Relaxed structures: H4MnO2Br2

In H4MnO2Br2, one Br atom in 8 was replaced by S or Te. All runs used one cell of 36 atoms, in which the atoms and the lattice relaxed.

H4MnO2Br2 (C2/m), spin-polarized, not the ground state, relaxed in r2SCAN:
{"group": "C2/m", "cell": {"a": 7.809, "b": 8.951, "c": 3.887, "beta": 99.47}, "sites": [["Br", "4i", 0.2457, 0, 0.5666], ["H", "8j", 0.08, 0.3013, 0.1502], ["Mn", "2a", 0, 0, 0], ["O", "4g", 0, 0.2367, 0]]}

Te substituting for Br in H4MnO2Br2 (C2/m), 1 in 8, spin-polarized, not the ground state, relaxed in r2SCAN:
36
Lattice="-7.8226 0 -0.0411 0 -9.0868 0 2.5696 4.5434 7.6323" pbc="T T T"
Mn -3.911 -4.543 0.003
Mn -0.018 0 0.003
H -7.371 -6.375 0.471
H -7.371 -2.712 0.471
H -3.377 -7.239 0.566
H -3.377 -1.848 0.566
Br -6.091 -4.543 1.591
Br -2.287 0 1.666
Br -2.308 -4.543 2.118
Te -6.265 0 2.228
H -1.229 -6.4 3.221
H -1.229 -2.687 3.221
H -5.017 -1.847 3.277
H -5.017 1.847 3.277
O -4.47 -6.628 3.822
Mn -4.554 -4.543 3.795
O -4.47 -2.459 3.822
Mn -0.723 0 3.793
O -0.808 -2.115 3.886
O -0.808 2.115 3.886
H -0.184 -6.415 4.379
H -0.184 -2.672 4.379
H -3.943 -1.903 4.419
H -3.943 1.903 4.419
Br 1.024 -4.543 5.431
Br -2.864 0 5.436
Br 0.835 0 5.904
Br -3.03 -4.543 6.025
H -1.827 -2.703 7.019
H 1.974 -1.832 6.979
H 1.974 1.832 6.979
H -1.827 2.703 7.019
O 2.49 -2.406 7.569
O -1.268 -2.123 7.564
O -1.268 2.123 7.564
O 2.49 2.406 7.569

Te substituting for Br in H4MnO2Br2 (C2/m), 1 in 8, spin-polarized, not the ground state, relaxed in PBEsol:
36
Lattice="-7.7351 0 0.0409 0 -8.8568 0 2.4614 4.4284 7.5231" pbc="T T T"
Mn -3.873 -4.428 0.025
H -3.342 -7.102 0.604
H -7.231 -6.221 0.594
H -7.231 -2.635 0.594
H -3.342 -1.755 0.604
Br -6.057 -4.428 1.619
Br -2.262 0 1.609
Br -2.293 -4.428 2.157
Te -6.248 0 2.226
H -1.274 -6.194 3.233
H -1.274 -2.662 3.233
H -5.051 -1.794 3.21
H -5.051 1.794 3.21
Mn -0.707 0 3.746
O -4.489 -6.468 3.794
Mn -4.499 -4.428 3.779
O -4.489 -2.388 3.794
O -0.834 -2.075 3.897
O -0.834 2.075 3.897
H -0.176 -6.22 4.376
H -0.176 -2.637 4.376
H -3.958 -1.793 4.38
H -3.958 1.793 4.38
Br 0.983 -4.428 5.35
Br -2.895 0 5.355
Br 0.791 0 5.929
Br -3.062 -4.428 5.987
H 1.889 -1.757 6.897
H 1.889 1.757 6.897
H -1.95 -2.664 6.956
H -1.95 2.664 6.956
Mn 2.44 -4.428 7.515
O 2.439 -2.359 7.462
O -1.382 -2.078 7.516
O -1.382 2.078 7.516
O 2.439 2.359 7.462
